Computed properties of Pb2GeS2Se (I4/mmm)

This crystal was modelled from Pb2SnS2Se (I4/mmm; itself made from PbS by substitution) by replacing Sn by Ge.

The geometry is from r2SCAN (VASP, 500 eV cutoff) under symmetry constraints. Single-point runs followed with the hybrid HSE06 (VASP). Values from PBEsol (VASP) follow a separate relaxation.

Computing times, on virtual CPUs of a shared Intel Xeon server
Method | k-points | One run
r2SCAN (VASP) | 9×9×9 | not given
r2SCAN (GPAW) | 9×9×9 | 14 min on 8 CPUs
PBEsol (VASP) | 9×9×9 | not given
TASK (GPAW) | 9×9×9 | 18 min on 2 CPUs
HSE06 (VASP) | 5×5×5 | not given
One run is the wall time to compute the 6-atom cell from scratch, at fixed geometry with those k-points, plus any analysis of its bands, orbitals and charges, which differs between methods.

A machine-learned potential finds that this structure, once disturbed, distorts and gains at least 21 meV per atom. Spin-orbit coupling is left out of the properties listed below, though the crystal holds Pb. The formation energy's elemental references include the S8 molecule.

The crystal is tetragonal, I4/mmm (No. 139), with a = 4.139 Å, c = 17.684 Å. Its sites are S 4e (0, 0, 0.1529); Se 2b (0, 0, 1/2); Ge 2a (0, 0, 0); Pb 4e (0, 0, 0.3335). Ge has 2 S at 2.70 and 4 Se at 2.93 Å; Pb has 5 S at 2.94 to 3.19 and 1 Se at 2.94 Å.

The polar vibrations of monochalcogenides of Ge, Sn or Pb are sensitive to the pseudopotential, the basis and, with a narrow gap or none, the k-mesh. Under one functional, two programs can differ on them by tens of cm⁻¹, and even on whether the cell is stable, so a difference between methods needn't come from the functional. At 0 K, PBEsol finds it unstable, with imaginary vibration at the zone centre (down to 71i cm⁻¹).

Property | Method and value
Band gap (eV) | r2SCAN gives 0.64, HSE06 gives 0.83, PBEsol gives 0.22
Formation energy (eV/atom) | r2SCAN gives −0.470, PBEsol gives −0.423
Volume per atom (Å³) | r2SCAN gives 25.24, PBEsol gives 24.32
Bulk modulus (GPa) | PBEsol gives 58
Harmonic-mean electron mass (m_e) | r2SCAN gives 0.204
Harmonic-mean hole mass (m_e) | r2SCAN gives 0.15

In r2SCAN the gap is direct; the valence edge is mainly S p, Ge s and Se p; the conduction edge is mainly Pb p and S s. TASK in the program GPAW disagrees on the band gap, giving 1.18 eV.